Relaxed structures: Cs2ZrBr3I3

Biaxial strain was applied to Cs2ZrBr3I3 in the (0001) plane. Positive strain is tensile. Indices refer to the conventional cell of the ordered crystal (R3m). On the cubic axes of the simpler crystal in which Br and I aren't told apart, (0001) is of the type {111}. The atoms and the rest of the lattice relaxed, so that the only stress is the imposed one.

Cs2ZrBr3I3 (R3m), relaxed in PBEsol (Quantum ESPRESSO):
{"group": "R3m", "cell": {"a": 7.981, "c": 19.242}, "sites": [["Br", "9b", 0.0205, 0.5102, 0.7473], ["Cs", "3a", 0, 0, 0.2526], ["Cs", "3a", 0, 0, 0.7502], ["I", "9b", 0.1672, 0.3344, 0.5832], ["Zr", "3a", 0, 0, 0.0055]]}

Cs2ZrBr3I3 (R3m), +1% biaxial strain in the (0001) plane, relaxed in r2SCAN (VASP):
{"group": "R3m", "cell": {"a": 8.245, "c": 19.558}, "sites": [["Br", "9b", 0.0288, 0.5144, 0.7467], ["Cs", "3a", 0, 0, 0.2529], ["Cs", "3a", 0, 0, 0.7495], ["I", "9b", 0.17, 0.3401, 0.5841], ["Zr", "3a", 0, 0, 0.0051]]}

Cs2ZrBr3I3 (R3m), +1% biaxial strain in the (0001) plane, relaxed in PBEsol (Quantum ESPRESSO):
{"group": "R3m", "cell": {"a": 8.062, "c": 19.14}, "sites": [["Br", "9b", 0.0237, 0.5119, 0.7477], ["Cs", "3a", 0, 0, 0.253], ["Cs", "3a", 0, 0, 0.7496], ["I", "9b", 0.1682, 0.3364, 0.583], ["Zr", "3a", 0, 0, 0.0054]]}

Cs2ZrBr3I3 (R3m), +2% biaxial strain in the (0001) plane, relaxed in r2SCAN (VASP):
{"group": "R3m", "cell": {"a": 8.327, "c": 19.449}, "sites": [["Br", "9b", 0.0319, 0.5159, 0.7471], ["Cs", "3a", 0, 0, 0.2534], ["Cs", "3a", 0, 0, 0.7487], ["I", "9b", 0.1711, 0.3422, 0.5838], ["Zr", "3a", 0, 0, 0.0051]]}

Cs2ZrBr3I3 (R3m), +2% biaxial strain in the (0001) plane, relaxed in PBEsol (Quantum ESPRESSO):
{"group": "R3m", "cell": {"a": 8.142, "c": 19.027}, "sites": [["Br", "9b", 0.0269, 0.5134, 0.7482], ["Cs", "3a", 0, 0, 0.2531], ["Cs", "3a", 0, 0, 0.7489], ["I", "9b", 0.1692, 0.3385, 0.5827], ["Zr", "3a", 0, 0, 0.0054]]}

Cs2ZrBr3I3 (R3m), +3% biaxial strain in the (0001) plane, relaxed in r2SCAN (VASP):
{"group": "R3m", "cell": {"a": 8.408, "c": 19.34}, "sites": [["Br", "9b", 0.0349, 0.5174, 0.7476], ["Cs", "3a", 0, 0, 0.2537], ["Cs", "3a", 0, 0, 0.7478], ["I", "9b", 0.1722, 0.3444, 0.5835], ["Zr", "3a", 0, 0, 0.0051]]}

Cs2ZrBr3I3 (R3m), +3% biaxial strain in the (0001) plane, relaxed in PBEsol (Quantum ESPRESSO):
{"group": "R3m", "cell": {"a": 8.222, "c": 18.923}, "sites": [["Br", "9b", 0.03, 0.515, 0.7486], ["Cs", "3a", 0, 0, 0.2534], ["Cs", "3a", 0, 0, 0.7481], ["I", "9b", 0.1703, 0.3407, 0.5825], ["Zr", "3a", 0, 0, 0.0054]]}

Cs2ZrBr3I3 (R3m), +3% biaxial strain in the (0001) plane, other dimensions held, relaxed in r2SCAN (VASP):
{"group": "R3m", "cell": {"a": 8.408, "c": 19.665}, "sites": [["Br", "9b", 0.035, 0.5175, 0.7466], ["Cs", "3a", 0, 0, 0.2518], ["Cs", "3a", 0, 0, 0.749], ["I", "9b", 0.1723, 0.3446, 0.5848], ["Zr", "3a", 0, 0, 0.0052]]}

Cs2ZrBr3I3 (R3m), +3% biaxial strain in the (0001) plane, other dimensions held, relaxed in PBEsol (Quantum ESPRESSO):
{"group": "R3m", "cell": {"a": 8.222, "c": 19.244}, "sites": [["Br", "9b", 0.0301, 0.515, 0.7476], ["Cs", "3a", 0, 0, 0.2513], ["Cs", "3a", 0, 0, 0.7492], ["I", "9b", 0.1705, 0.3409, 0.5837], ["Zr", "3a", 0, 0, 0.0055]]}
